Computed properties of CuGaAl2 (Cmcm)

This crystal was built from CoGaAl2 (Cmcm) by replacing Co by Cu.

The DFT code relaxed the cell in r2SCAN, with the DFT code's soft PAW datasets, plane waves to 500 eV, Gaussian smearing of 0.1 eV. A copy was also relaxed with the hybrid HSE06 and PBEsol.

Computing times, on virtual CPUs of a shared AMD EPYC server
Method | k-points | One run
r2SCAN | 14×14×5 | 1.9 min on 1 CPU
PBEsol | 14×14×5 | 48 s on 1 CPU
r2SCAN+rVV10 | 14×14×5 | 62 s on 1 CPU
HSE06 | 11×11×4 | 66 s on 8 CPUs
One run is the wall time to compute the 8-atom cell from scratch, at fixed geometry with those k-points, plus any analysis of its bands, orbitals and charges, which differs between methods.

The cell's proportions changed by 32% as it relaxed. The resistivity is only the part that phonons cause in a perfect, ordered crystal, by the Boltzmann equation with harmonic phonons and no thermal expansion. In tests, half of 74 compounds measured 1.1 to 2 times r2SCAN's value, or 1.2 to 2.1 times PBEsol's, in part from their defects. A quarter measured more, carbides often several times as much, and a few about a third less than was computed. The mean over directions is the inverse of the mean conductivity, and is near a polycrystal's value. HSE06 tends to make a metal's bands too wide and its moments too large, so a GGA is often nearer to measurement.

Property | r2SCAN | HSE06 | PBEsol
Formation energy (eV/atom) | −0.028 | −0.042 | −0.067
Volume per atom (Å³) | 15.57 | 15.94 | 15.52
Resistivity from phonons at 300 K (mean over directions), in μΩ cm | 13.3 | n/a | 10.1
Bulk modulus (GPa) | n/a | n/a | 90

It has no band gap in r2SCAN. It has none in HSE06 either.

At 0 K, r2SCAN finds no imaginary vibration in a supercell of 400 atoms.

The crystal is orthorhombic (Cmcm). Its primitive cell in extended XYZ format, in Å:
8
Lattice="1.8953 -4.4401 0 1.8953 4.4401 0 0 0 7.4006" pbc="T T T"
Al 1.895 -1.275 4.09
Al 1.895 1.275 3.311
Al 1.895 1.275 0.39
Al 1.895 -1.275 7.011
Cu 1.895 -2.385 1.85
Cu 1.895 2.385 5.55
Ga 1.895 3.945 1.85
Ga 1.895 -3.945 5.55